Relaxed structures: In2S3

In In2S3, one S atom in 24 was replaced by Se, Sb or Te. All runs used one cell of 40 atoms, in which the atoms and the lattice relaxed.

In2S3 (R-3c), relaxed in r2SCAN+D4:
{"group": "R-3c", "cell": {"a": 6.581, "c": 17.651}, "sites": [["In", "12c", 0, 0, 0.1455], ["S", "18e", 0, 0.2997, 0.75]]}

Se substituting for S in In2S3 (R-3c), 1 in 24, relaxed in HSE06:
{"group": "C2", "cell": {"a": 14.085, "b": 13.2, "c": 9.627, "beta": 94.81}, "sites": [["In", "4c", 0.1051, 0.7502, 0.8942], ["In", "4c", 0.1052, 0.2496, 0.3945], ["In", "4c", 0.1053, 0.2506, 0.896], ["In", "4c", 0.1072, 0.7509, 0.3938], ["In", "4c", 0.144, 0.0006, 0.6065], ["In", "4c", 0.1445, 0.0009, 0.1013], ["In", "4c", 0.1449, 0.5001, 0.1059], ["In", "4c", 0.1505, 0.4957, 0.6095], ["S", "2a", 0, 0.4, 0], ["S", "2a", 0, 0.8996, 0], ["S", "2b", 0, 0.1008, 0.5], ["S", "4c", 0.0738, 0.1753, 0.1486], ["S", "4c", 0.0746, 0.8256, 0.6494], ["S", "4c", 0.0749, 0.3229, 0.6498], ["S", "4c", 0.075, 0.6758, 0.1481], ["S", "4c", 0.1725, 0.9269, 0.3486], ["S", "4c", 0.1759, 0.0759, 0.8502], ["S", "4c", 0.1764, 0.5748, 0.8526], ["S", "4c", 0.1768, 0.4244, 0.3507], ["S", "4c", 0.249, 0.1492, 0.5], ["S", "4c", 0.2498, 0.8512, 0.9993], ["Se", "2b", 0, 0.5982, 0.5]]}

Se substituting for S in In2S3 (R-3c), 1 in 24, relaxed in PBEsol:
{"group": "C2", "cell": {"a": 14.035, "b": 13.171, "c": 9.598, "beta": 94.71}, "sites": [["In", "4c", 0.1052, 0.7501, 0.894], ["In", "4c", 0.1052, 0.2496, 0.3944], ["In", "4c", 0.1053, 0.2507, 0.8958], ["In", "4c", 0.1076, 0.751, 0.3937], ["In", "4c", 0.1437, 0.0005, 0.6069], ["In", "4c", 0.1444, 0.0007, 0.1017], ["In", "4c", 0.1447, 0.5002, 0.1062], ["In", "4c", 0.1503, 0.496, 0.6094], ["S", "2a", 0, 0.3994, 0], ["S", "2a", 0, 0.8988, 0], ["S", "2b", 0, 0.1016, 0.5], ["S", "4c", 0.0738, 0.1757, 0.148], ["S", "4c", 0.074, 0.825, 0.6485], ["S", "4c", 0.0746, 0.6764, 0.1477], ["S", "4c", 0.0748, 0.3229, 0.649], ["S", "4c", 0.1731, 0.9273, 0.35], ["S", "4c", 0.1762, 0.0755, 0.8512], ["S", "4c", 0.1768, 0.5745, 0.8531], ["S", "4c", 0.1772, 0.4245, 0.3517], ["S", "4c", 0.2488, 0.1484, 0.4998], ["S", "4c", 0.25, 0.8517, 0.9991], ["Se", "2b", 0, 0.599, 0.5]]}

Se substituting for S in In2S3 (R-3c), 1 in 24, relaxed in r2SCAN:
{"group": "C2", "cell": {"a": 14.12, "b": 13.226, "c": 9.648, "beta": 94.87}, "sites": [["In", "4c", 0.1043, 0.2496, 0.3954], ["In", "4c", 0.1044, 0.2506, 0.8966], ["In", "4c", 0.1044, 0.7502, 0.895], ["In", "4c", 0.1065, 0.7509, 0.3948], ["In", "4c", 0.1447, 0.0005, 0.606], ["In", "4c", 0.1452, 0.0008, 0.1008], ["In", "4c", 0.1457, 0.5002, 0.1052], ["In", "4c", 0.1512, 0.4961, 0.6084], ["S", "2a", 0, 0.4005, 0], ["S", "2a", 0, 0.8999, 0], ["S", "2b", 0, 0.1, 0.5], ["S", "4c", 0.0744, 0.8257, 0.6497], ["S", "4c", 0.0745, 0.1752, 0.1494], ["S", "4c", 0.0752, 0.3237, 0.6503], ["S", "4c", 0.0753, 0.6759, 0.1488], ["S", "4c", 0.1726, 0.9265, 0.3486], ["S", "4c", 0.1756, 0.0761, 0.8498], ["S", "4c", 0.1762, 0.5751, 0.8518], ["S", "4c", 0.1765, 0.424, 0.3505], ["S", "4c", 0.2487, 0.1496, 0.5], ["S", "4c", 0.25, 0.8505, 0.9994], ["Se", "2b", 0, 0.5978, 0.5]]}

Se substituting for S in In2S3 (R-3c), 1 in 24, relaxed in r2SCAN+D4:
{"group": "C2", "cell": {"a": 14.073, "b": 13.185, "c": 9.617, "beta": 94.8}, "sites": [["In", "4c", 0.1044, 0.2496, 0.3952], ["In", "4c", 0.1046, 0.2506, 0.8965], ["In", "4c", 0.1046, 0.7502, 0.8948], ["In", "4c", 0.1067, 0.751, 0.3942], ["In", "4c", 0.1446, 0.0005, 0.6061], ["In", "4c", 0.145, 0.0007, 0.1008], ["In", "4c", 0.1455, 0.5002, 0.1054], ["In", "4c", 0.1511, 0.496, 0.6086], ["S", "2a", 0, 0.4007, 0], ["S", "2a", 0, 0.8999, 0], ["S", "2b", 0, 0.1, 0.5], ["S", "4c", 0.0743, 0.1749, 0.1492], ["S", "4c", 0.0747, 0.8255, 0.6496], ["S", "4c", 0.0751, 0.6756, 0.1483], ["S", "4c", 0.0754, 0.3234, 0.6506], ["S", "4c", 0.1724, 0.927, 0.3483], ["S", "4c", 0.1757, 0.0762, 0.85], ["S", "4c", 0.1764, 0.575, 0.8521], ["S", "4c", 0.1767, 0.424, 0.3503], ["S", "4c", 0.2488, 0.1498, 0.4997], ["S", "4c", 0.25, 0.8505, 0.9994], ["Se", "2b", 0, 0.598, 0.5]]}

Sb substituting for S in In2S3 (R-3c), 1 in 24, spin-polarized, relaxed in HSE06:
{"group": "C2", "cell": {"a": 14.079, "b": 13.31, "c": 9.667, "beta": 94.54}, "sites": [["In", "4c", 0.1045, 0.7511, 0.8913], ["In", "4c", 0.1048, 0.2493, 0.3916], ["In", "4c", 0.1063, 0.2488, 0.8999], ["In", "4c", 0.1125, 0.7578, 0.3975], ["In", "4c", 0.1434, 0.5001, 0.1083], ["In", "4c", 0.1441, 0.0009, 0.0953], ["In", "4c", 0.146, 0.0046, 0.6067], ["In", "4c", 0.1511, 0.4871, 0.6258], ["S", "2a", 0, 0.3994, 0], ["S", "2a", 0, 0.8989, 0], ["S", "2b", 0, 0.1005, 0.5], ["S", "4c", 0.0732, 0.6768, 0.1533], ["S", "4c", 0.0741, 0.1736, 0.1468], ["S", "4c", 0.0742, 0.8312, 0.6492], ["S", "4c", 0.0757, 0.3157, 0.6539], ["S", "4c", 0.1736, 0.9308, 0.3461], ["S", "4c", 0.1753, 0.4241, 0.3494], ["S", "4c", 0.1775, 0.0763, 0.8491], ["S", "4c", 0.1776, 0.5753, 0.8615], ["S", "4c", 0.2475, 0.1512, 0.4954], ["S", "4c", 0.2488, 0.8501, 0.9991], ["Sb", "2b", 0, 0.5918, 0.5]]}

Sb substituting for S in In2S3 (R-3c), 1 in 24, spin-polarized, relaxed in PBEsol:
{"group": "C2", "cell": {"a": 14.065, "b": 13.247, "c": 9.66, "beta": 94.25}, "sites": [["In", "4c", 0.1045, 0.2495, 0.3922], ["In", "4c", 0.105, 0.7511, 0.8915], ["In", "4c", 0.1057, 0.2494, 0.8987], ["In", "4c", 0.1125, 0.7564, 0.3949], ["In", "4c", 0.1434, 0.0012, 0.0957], ["In", "4c", 0.144, 0.4994, 0.1083], ["In", "4c", 0.1453, 0.0039, 0.6069], ["In", "4c", 0.1532, 0.4889, 0.6261], ["S", "2a", 0, 0.3993, 0], ["S", "2a", 0, 0.8979, 0], ["S", "2b", 0, 0.1014, 0.5], ["S", "4c", 0.0732, 0.6764, 0.1512], ["S", "4c", 0.0734, 0.1746, 0.1469], ["S", "4c", 0.0741, 0.829, 0.6478], ["S", "4c", 0.0764, 0.3164, 0.6521], ["S", "4c", 0.1715, 0.9312, 0.3466], ["S", "4c", 0.1749, 0.4254, 0.3519], ["S", "4c", 0.1775, 0.076, 0.8493], ["S", "4c", 0.179, 0.5756, 0.8619], ["S", "4c", 0.2478, 0.1495, 0.4949], ["S", "4c", 0.2493, 0.851, 0.9994], ["Sb", "2b", 0, 0.5917, 0.5]]}

Sb substituting for S in In2S3 (R-3c), 1 in 24, spin-polarized, relaxed in r2SCAN:
{"group": "C2", "cell": {"a": 14.155, "b": 13.326, "c": 9.678, "beta": 94.54}, "sites": [["In", "4c", 0.1036, 0.2492, 0.3931], ["In", "4c", 0.1042, 0.7509, 0.893], ["In", "4c", 0.1051, 0.2493, 0.9], ["In", "4c", 0.1112, 0.7569, 0.3986], ["In", "4c", 0.1447, 0.4999, 0.1069], ["In", "4c", 0.1447, 0.0011, 0.0951], ["In", "4c", 0.1461, 0.0043, 0.6063], ["In", "4c", 0.1534, 0.4884, 0.622], ["S", "2a", 0, 0.4002, 0], ["S", "2a", 0, 0.8994, 0], ["S", "2b", 0, 0.0999, 0.5], ["S", "4c", 0.0735, 0.676, 0.153], ["S", "4c", 0.0741, 0.1736, 0.1477], ["S", "4c", 0.0744, 0.8313, 0.6504], ["S", "4c", 0.0762, 0.3172, 0.6537], ["S", "4c", 0.1723, 0.93, 0.346], ["S", "4c", 0.1761, 0.4232, 0.3488], ["S", "4c", 0.1771, 0.0769, 0.8489], ["S", "4c", 0.1778, 0.5756, 0.8596], ["S", "4c", 0.247, 0.1512, 0.4957], ["S", "4c", 0.249, 0.8498, 0.9998], ["Sb", "2b", 0, 0.5911, 0.5]]}

Sb substituting for S in In2S3 (R-3c), 1 in 24, spin-polarized, relaxed in r2SCAN+D4:
{"group": "C2", "cell": {"a": 14.097, "b": 13.288, "c": 9.647, "beta": 94.46}, "sites": [["In", "4c", 0.1037, 0.2492, 0.3929], ["In", "4c", 0.1042, 0.7509, 0.8928], ["In", "4c", 0.1054, 0.2493, 0.9001], ["In", "4c", 0.1112, 0.7568, 0.3985], ["In", "4c", 0.1445, 0.4999, 0.1072], ["In", "4c", 0.1446, 0.001, 0.0951], ["In", "4c", 0.1462, 0.0043, 0.6061], ["In", "4c", 0.1531, 0.4883, 0.6228], ["S", "2a", 0, 0.4003, 0], ["S", "2a", 0, 0.8995, 0], ["S", "2b", 0, 0.0999, 0.5], ["S", "4c", 0.0736, 0.6761, 0.153], ["S", "4c", 0.074, 0.1735, 0.1478], ["S", "4c", 0.0743, 0.8313, 0.6503], ["S", "4c", 0.0764, 0.317, 0.6538], ["S", "4c", 0.1722, 0.93, 0.3458], ["S", "4c", 0.1758, 0.4233, 0.3491], ["S", "4c", 0.1771, 0.0769, 0.8486], ["S", "4c", 0.1779, 0.5758, 0.8597], ["S", "4c", 0.2472, 0.1512, 0.4953], ["S", "4c", 0.2491, 0.8498, 0.9996], ["Sb", "2b", 0, 0.5909, 0.5]]}

Te substituting for S in In2S3 (R-3c), 1 in 24, relaxed in HSE06:
{"group": "C2", "cell": {"a": 14.188, "b": 13.219, "c": 9.637, "beta": 94.61}, "sites": [["In", "4c", 0.1051, 0.2491, 0.3939], ["In", "4c", 0.1052, 0.2516, 0.898], ["In", "4c", 0.1053, 0.7509, 0.8925], ["In", "4c", 0.1118, 0.7517, 0.3913], ["In", "4c", 0.1425, 0.0015, 0.6094], ["In", "4c", 0.1437, 0.0018, 0.0965], ["In", "4c", 0.1449, 0.5003, 0.1067], ["In", "4c", 0.1581, 0.4895, 0.6168], ["S", "2a", 0, 0.4011, 0], ["S", "2a", 0, 0.9001, 0], ["S", "2b", 0, 0.1011, 0.5], ["S", "4c", 0.0735, 0.1756, 0.1481], ["S", "4c", 0.0743, 0.8269, 0.649], ["S", "4c", 0.0758, 0.6772, 0.1453], ["S", "4c", 0.0758, 0.321, 0.6514], ["S", "4c", 0.1691, 0.9285, 0.3466], ["S", "4c", 0.1765, 0.0774, 0.8504], ["S", "4c", 0.1781, 0.4232, 0.3507], ["S", "4c", 0.1783, 0.5752, 0.855], ["S", "4c", 0.2462, 0.1485, 0.4995], ["S", "4c", 0.2499, 0.8516, 0.9986], ["Te", "2b", 0, 0.5945, 0.5]]}

Te substituting for S in In2S3 (R-3c), 1 in 24, relaxed in PBEsol:
{"group": "C2", "cell": {"a": 14.154, "b": 13.18, "c": 9.61, "beta": 94.46}, "sites": [["In", "4c", 0.1051, 0.2491, 0.394], ["In", "4c", 0.1051, 0.2519, 0.8978], ["In", "4c", 0.1052, 0.7508, 0.8922], ["In", "4c", 0.1117, 0.7517, 0.3914], ["In", "4c", 0.1421, 0.0014, 0.6096], ["In", "4c", 0.1434, 0.0018, 0.0964], ["In", "4c", 0.1451, 0.5003, 0.107], ["In", "4c", 0.159, 0.4896, 0.6167], ["S", "2a", 0, 0.4008, 0], ["S", "2a", 0, 0.8992, 0], ["S", "2b", 0, 0.1019, 0.5], ["S", "4c", 0.0728, 0.176, 0.1476], ["S", "4c", 0.0735, 0.8262, 0.6478], ["S", "4c", 0.0753, 0.6773, 0.145], ["S", "4c", 0.0757, 0.3209, 0.6505], ["S", "4c", 0.1677, 0.9295, 0.3472], ["S", "4c", 0.177, 0.0775, 0.8507], ["S", "4c", 0.1789, 0.575, 0.8555], ["S", "4c", 0.179, 0.4233, 0.3517], ["S", "4c", 0.2464, 0.1478, 0.4995], ["S", "4c", 0.2498, 0.8521, 0.9986], ["Te", "2b", 0, 0.5937, 0.5]]}

Te substituting for S in In2S3 (R-3c), 1 in 24, relaxed in r2SCAN:
{"group": "C2", "cell": {"a": 14.238, "b": 13.251, "c": 9.66, "beta": 94.68}, "sites": [["In", "4c", 0.1042, 0.2491, 0.3948], ["In", "4c", 0.1044, 0.2516, 0.8986], ["In", "4c", 0.1044, 0.7508, 0.8935], ["In", "4c", 0.1106, 0.7519, 0.3926], ["In", "4c", 0.1432, 0.0015, 0.6085], ["In", "4c", 0.1444, 0.0018, 0.0958], ["In", "4c", 0.1458, 0.5003, 0.1059], ["In", "4c", 0.1592, 0.4897, 0.6155], ["S", "2a", 0, 0.4017, 0], ["S", "2a", 0, 0.9006, 0], ["S", "2b", 0, 0.1005, 0.5], ["S", "4c", 0.0736, 0.1753, 0.1487], ["S", "4c", 0.0744, 0.8272, 0.6496], ["S", "4c", 0.0761, 0.6769, 0.146], ["S", "4c", 0.0762, 0.3214, 0.6518], ["S", "4c", 0.1684, 0.9283, 0.3461], ["S", "4c", 0.1762, 0.0778, 0.8497], ["S", "4c", 0.1782, 0.5754, 0.8542], ["S", "4c", 0.1783, 0.4227, 0.3503], ["S", "4c", 0.2462, 0.1491, 0.4994], ["S", "4c", 0.2498, 0.851, 0.9987], ["Te", "2b", 0, 0.5932, 0.5]]}

Te substituting for S in In2S3 (R-3c), 1 in 24, relaxed in r2SCAN+D4:
{"group": "C2", "cell": {"a": 14.182, "b": 13.211, "c": 9.626, "beta": 94.61}, "sites": [["In", "4c", 0.1043, 0.2492, 0.3947], ["In", "4c", 0.1045, 0.2517, 0.8986], ["In", "4c", 0.1045, 0.7508, 0.8933], ["In", "4c", 0.1107, 0.7518, 0.3926], ["In", "4c", 0.143, 0.0014, 0.6085], ["In", "4c", 0.1443, 0.0018, 0.0959], ["In", "4c", 0.1457, 0.5004, 0.1061], ["In", "4c", 0.1593, 0.4897, 0.6155], ["S", "2a", 0, 0.4019, 0], ["S", "2a", 0, 0.9006, 0], ["S", "2b", 0, 0.1005, 0.5], ["S", "4c", 0.0736, 0.1753, 0.1487], ["S", "4c", 0.0743, 0.8271, 0.6495], ["S", "4c", 0.076, 0.6769, 0.1461], ["S", "4c", 0.0762, 0.3215, 0.6518], ["S", "4c", 0.1681, 0.9284, 0.346], ["S", "4c", 0.1762, 0.0779, 0.8496], ["S", "4c", 0.1782, 0.5755, 0.8542], ["S", "4c", 0.1785, 0.4225, 0.3502], ["S", "4c", 0.2463, 0.1492, 0.4994], ["S", "4c", 0.2498, 0.851, 0.9987], ["Te", "2b", 0, 0.5928, 0.5]]}
